Relaxed structures: NbOI3

In NbOI3, one Nb atom in 6 was replaced by V, Zr or Mo. All runs used one cell of 30 atoms, in which the atoms and the lattice relaxed.

NbOI3 (C2), relaxed in r2SCAN+rVV10:
{"group": "C2", "cell": {"a": 14.59, "b": 3.928, "c": 12.61, "beta": 119.98}, "sites": [["I", "4c", 0.1048, 0.0591, 0.9548], ["I", "4c", 0.1081, 0.0516, 0.3974], ["I", "4c", 0.1672, 0.5526, 0.7093], ["Nb", "4c", 0.1237, 0.0034, 0.1963], ["O", "4c", 0.1175, 0.5448, 0.1868]]}

NbOI3 (C2), relaxed in rVV10:
{"group": "C2", "cell": {"a": 14.528, "b": 3.933, "c": 12.623, "beta": 119.46}, "sites": [["I", "4c", 0.1074, 0.0545, 0.9538], ["I", "4c", 0.1092, 0.0492, 0.4022], ["I", "4c", 0.1638, 0.5501, 0.7078], ["Nb", "4c", 0.124, 0.0144, 0.1975], ["O", "4c", 0.118, 0.5433, 0.1884]]}

V substituting for Nb in NbOI3 (C2), 1 in 6, relaxed in r2SCAN+rVV10:
30
Lattice="7.2733 5.875 0.0181 -7.2758 5.8778 -0.0304 0.9186 5.8641 10.8427" pbc="T T T"
I -1.815 4.147 0.481
I -1.818 8.089 0.475
I 5.535 6.104 0.556
O 0.537 2.07 2.048
O 0.527 6.049 2.028
O 0.535 10.056 2.039
Nb 0.554 3.839 2.124
Nb 0.549 7.821 2.109
V 0.567 11.701 2.144
I -4.35 6.076 3.087
I 3 4.124 3.175
I 2.989 8.075 3.165
I -0.884 11.947 4.222
I -0.966 4.12 4.303
I -0.968 8.065 4.287
I 1.868 9.993 6.505
I 1.861 13.903 6.492
I 1.877 6.073 6.551
I -2.09 10.001 7.647
I 5.182 8.024 7.671
I 5.174 11.953 7.751
Nb 0.371 5.884 8.744
Nb 0.36 9.807 8.693
Nb 0.356 13.726 8.679
O 0.391 8.008 8.803
O 0.392 11.923 8.801
O 0.39 15.829 8.798
I 2.734 10.013 10.358
I -4.574 11.972 10.393
I 2.732 13.952 10.351

V substituting for Nb in NbOI3 (C2), 1 in 6, relaxed in rVV10:
30
Lattice="7.2437 5.8757 0.0406 -7.245 5.8769 -0.0564 0.9513 5.8609 10.9223" pbc="T T T"
I -1.852 4.131 0.489
I -1.852 8.072 0.481
I 5.467 6.088 0.585
O 0.539 2.054 2.083
Nb 0.555 3.864 2.148
O 0.53 6.039 2.057
Nb 0.553 7.853 2.133
O 0.54 10.041 2.073
V 0.574 11.729 2.184
I -4.279 6.067 3.118
I 3.036 4.112 3.22
I 3.031 8.063 3.207
I -0.885 11.94 4.302
I -0.965 4.115 4.375
I -0.964 8.054 4.361
I 1.902 6.061 6.55
I 1.894 9.979 6.503
I 1.893 13.892 6.491
I 5.149 8.012 7.722
I -2.096 9.99 7.677
I 5.142 11.941 7.798
Nb 0.389 9.86 8.741
Nb 0.388 13.778 8.726
Nb 0.403 5.939 8.798
O 0.425 11.917 8.848
O 0.423 15.824 8.842
O 0.422 8.003 8.851
I 2.803 9.993 10.428
I -4.472 11.953 10.435
I 2.803 13.931 10.42

Zr substituting for Nb in NbOI3 (C2), 1 in 6, relaxed in r2SCAN+rVV10:
30
Lattice="7.3459 5.8035 0.0514 -7.343 5.8016 -0.0358 0.9603 5.8166 11.0741" pbc="T T T"
I -1.846 4.073 0.486
I 5.435 5.985 0.49
I -1.845 7.897 0.492
O 0.504 2.199 1.976
O 0.514 5.981 1.998
O 0.506 9.76 1.987
Nb 0.576 4.048 2.207
Nb 0.579 7.906 2.214
Zr 0.559 11.779 2.168
I 3.038 4.064 3.245
I -4.251 5.981 3.262
I 3.04 7.897 3.253
I -0.915 4.057 4.41
I -0.913 7.899 4.417
I -0.989 11.779 4.471
I 1.887 5.991 6.698
I 1.896 9.866 6.732
I 1.898 13.724 6.737
I 5.305 11.794 7.85
I 5.296 7.932 7.899
I -2.047 9.856 7.857
Nb 0.394 5.879 8.915
Nb 0.398 9.746 8.936
Nb 0.399 13.614 8.941
O 0.428 7.903 9.037
O 0.426 11.774 9.038
O 0.43 15.646 9.046
I -4.518 11.8 10.482
I 2.801 9.884 10.57
I 2.803 13.718 10.576

Zr substituting for Nb in NbOI3 (C2), 1 in 6, relaxed in rVV10:
30
Lattice="7.3091 5.8496 0.0679 -7.3096 5.852 -0.059 0.9836 5.8583 11.1219" pbc="T T T"
I -1.88 4.1 0.495
I 5.37 6.028 0.517
I -1.882 7.959 0.497
O 0.506 2.208 2.001
O 0.516 6.026 2.025
O 0.505 9.843 2.006
Nb 0.58 4.079 2.236
Nb 0.579 7.971 2.238
Zr 0.56 11.875 2.192
I 3.071 4.092 3.289
I -4.186 6.028 3.28
I 3.071 7.961 3.29
I -0.912 4.083 4.479
I -0.913 7.963 4.48
I -0.991 11.874 4.527
I 1.916 6.032 6.679
I 1.92 9.941 6.708
I 1.92 13.827 6.71
I 5.247 7.986 7.919
I -2.062 9.924 7.861
I 5.255 11.881 7.875
Nb 0.415 5.951 8.938
Nb 0.418 9.85 8.955
Nb 0.416 13.751 8.957
O 0.447 7.964 9.051
O 0.442 11.867 9.052
O 0.445 15.771 9.055
I -4.43 11.887 10.501
I 2.857 9.953 10.607
I 2.856 13.822 10.608

Mo substituting for Nb in NbOI3 (C2), 1 in 6, spin-polarized, relaxed in r2SCAN+rVV10:
30
Lattice="7.2864 5.8735 0.0389 -7.285 5.8716 -0.0377 0.9428 5.8736 10.9251" pbc="T T T"
I -1.82 4.145 0.487
I -1.818 8.068 0.489
I 5.482 6.108 0.557
O 0.53 2.091 2.024
O 0.53 6.028 2.042
O 0.529 9.993 2.009
Nb 0.555 3.891 2.13
Nb 0.554 7.817 2.123
Mo 0.557 11.746 2.087
I 2.994 4.1 3.195
I -4.335 6.079 3.198
I 2.987 8.062 3.191
I -0.954 4.092 4.318
I -0.948 8.06 4.311
I -0.876 11.949 4.321
I 1.888 6.078 6.608
I 1.898 10.001 6.603
I 1.899 13.906 6.606
I -2.057 10.006 7.715
I 5.227 8.035 7.756
I 5.219 11.957 7.791
Nb 0.381 5.902 8.799
Nb 0.384 9.816 8.778
Nb 0.383 13.732 8.777
O 0.412 8.011 8.893
O 0.418 11.927 8.9
O 0.414 15.841 8.902
I 2.767 10.014 10.444
I -4.521 11.979 10.435
I 2.767 13.944 10.446

Mo substituting for Nb in NbOI3 (C2), 1 in 6, spin-polarized, relaxed in rVV10:
30
Lattice="7.2615 5.8723 0.0632 -7.2586 5.8685 -0.0656 0.9789 5.8683 10.9989" pbc="T T T"
I -1.856 4.12 0.498
I -1.853 8.042 0.498
I 5.423 6.082 0.586
O 0.538 9.982 2.046
O 0.536 2.084 2.059
O 0.536 6.025 2.072
Nb 0.56 7.87 2.148
Mo 0.566 11.791 2.118
Nb 0.559 3.943 2.154
I 3.033 4.087 3.243
I -4.259 6.062 3.219
I 3.03 8.045 3.239
I -0.948 4.081 4.394
I -0.944 8.045 4.387
I -0.887 11.932 4.396
I 1.922 6.06 6.601
I 1.928 9.982 6.596
I 1.929 13.881 6.597
I -2.059 9.988 7.738
I 5.199 8.014 7.803
I 5.191 11.937 7.832
Nb 0.411 5.952 8.84
Nb 0.415 9.866 8.822
Nb 0.416 13.78 8.819
O 0.445 8 8.936
O 0.453 11.913 8.945
O 0.447 15.826 8.939
I 2.842 9.983 10.507
I -4.427 11.946 10.471
I 2.844 13.915 10.508
